Relaxed structures: SrCa4Ag5

Biaxial strain was applied to SrCa4Ag5 in the (001) plane. Positive strain is tensile. The atoms and the rest of the lattice relaxed, so that the only stress is the imposed one.

SrCa4Ag5 (P4/mmm), -1% biaxial strain in the (001) plane, relaxed in r2SCAN:
{"group": "P4/mmm", "cell": {"a": 3.714, "c": 18.577}, "sites": [["Ag", "1d", 0.5, 0.5, 0.5], ["Ag", "2h", 0.5, 0.5, 0.1133], ["Ag", "2h", 0.5, 0.5, 0.3039], ["Ca", "2g", 0, 0, 0.2072], ["Ca", "2g", 0, 0, 0.4022], ["Sr", "1a", 0, 0, 0]]}

SrCa4Ag5 (P4/mmm), -1% biaxial strain in the (001) plane, relaxed in PBEsol:
{"group": "P4/mmm", "cell": {"a": 3.668, "c": 18.336}, "sites": [["Ag", "1d", 0.5, 0.5, 0.5], ["Ag", "2h", 0.5, 0.5, 0.1131], ["Ag", "2h", 0.5, 0.5, 0.3038], ["Ca", "2g", 0, 0, 0.2071], ["Ca", "2g", 0, 0, 0.4022], ["Sr", "1a", 0, 0, 0]]}

SrCa4Ag5 (P4/mmm), -0.5% biaxial strain in the (001) plane, relaxed in r2SCAN:
{"group": "P4/mmm", "cell": {"a": 3.733, "c": 18.508}, "sites": [["Ag", "1d", 0.5, 0.5, 0.5], ["Ag", "2h", 0.5, 0.5, 0.1136], ["Ag", "2h", 0.5, 0.5, 0.3037], ["Ca", "2g", 0, 0, 0.2071], ["Ca", "2g", 0, 0, 0.4021], ["Sr", "1a", 0, 0, 0]]}

SrCa4Ag5 (P4/mmm), -0.5% biaxial strain in the (001) plane, relaxed in PBEsol:
{"group": "P4/mmm", "cell": {"a": 3.687, "c": 18.264}, "sites": [["Ag", "1d", 0.5, 0.5, 0.5], ["Ag", "2h", 0.5, 0.5, 0.1134], ["Ag", "2h", 0.5, 0.5, 0.3036], ["Ca", "2g", 0, 0, 0.207], ["Ca", "2g", 0, 0, 0.4021], ["Sr", "1a", 0, 0, 0]]}

SrCa4Ag5 (P4/mmm), +0.5% biaxial strain in the (001) plane, relaxed in r2SCAN:
{"group": "P4/mmm", "cell": {"a": 3.77, "c": 18.387}, "sites": [["Ag", "1d", 0.5, 0.5, 0.5], ["Ag", "2h", 0.5, 0.5, 0.1142], ["Ag", "2h", 0.5, 0.5, 0.3032], ["Ca", "2g", 0, 0, 0.2069], ["Ca", "2g", 0, 0, 0.402], ["Sr", "1a", 0, 0, 0]]}

SrCa4Ag5 (P4/mmm), +0.5% biaxial strain in the (001) plane, relaxed in PBEsol:
{"group": "P4/mmm", "cell": {"a": 3.724, "c": 18.134}, "sites": [["Ag", "1d", 0.5, 0.5, 0.5], ["Ag", "2h", 0.5, 0.5, 0.114], ["Ag", "2h", 0.5, 0.5, 0.3032], ["Ca", "2g", 0, 0, 0.2068], ["Ca", "2g", 0, 0, 0.402], ["Sr", "1a", 0, 0, 0]]}

SrCa4Ag5 (P4/mmm), +1% biaxial strain in the (001) plane, relaxed in r2SCAN:
{"group": "P4/mmm", "cell": {"a": 3.789, "c": 18.331}, "sites": [["Ag", "1d", 0.5, 0.5, 0.5], ["Ag", "2h", 0.5, 0.5, 0.1146], ["Ag", "2h", 0.5, 0.5, 0.303], ["Ca", "2g", 0, 0, 0.2069], ["Ca", "2g", 0, 0, 0.4019], ["Sr", "1a", 0, 0, 0]]}

SrCa4Ag5 (P4/mmm), +1% biaxial strain in the (001) plane, relaxed in PBEsol:
{"group": "P4/mmm", "cell": {"a": 3.743, "c": 18.075}, "sites": [["Ag", "1d", 0.5, 0.5, 0.5], ["Ag", "2h", 0.5, 0.5, 0.1143], ["Ag", "2h", 0.5, 0.5, 0.303], ["Ca", "2g", 0, 0, 0.2067], ["Ca", "2g", 0, 0, 0.4019], ["Sr", "1a", 0, 0, 0]]}

SrCa4Ag5 (P4/mmm), +1% biaxial strain in the (001) plane, other dimensions held, relaxed in r2SCAN:
{"group": "P4/mmm", "cell": {"a": 3.789, "c": 18.445}, "sites": [["Ag", "1d", 0.5, 0.5, 0.5], ["Ag", "2h", 0.5, 0.5, 0.1144], ["Ag", "2h", 0.5, 0.5, 0.303], ["Ca", "2g", 0, 0, 0.2069], ["Ca", "2g", 0, 0, 0.402], ["Sr", "1a", 0, 0, 0]]}

SrCa4Ag5 (P4/mmm), +1% biaxial strain in the (001) plane, other dimensions held, relaxed in PBEsol:
{"group": "P4/mmm", "cell": {"a": 3.743, "c": 18.197}, "sites": [["Ag", "1d", 0.5, 0.5, 0.5], ["Ag", "2h", 0.5, 0.5, 0.1142], ["Ag", "2h", 0.5, 0.5, 0.303], ["Ca", "2g", 0, 0, 0.2067], ["Ca", "2g", 0, 0, 0.402], ["Sr", "1a", 0, 0, 0]]}
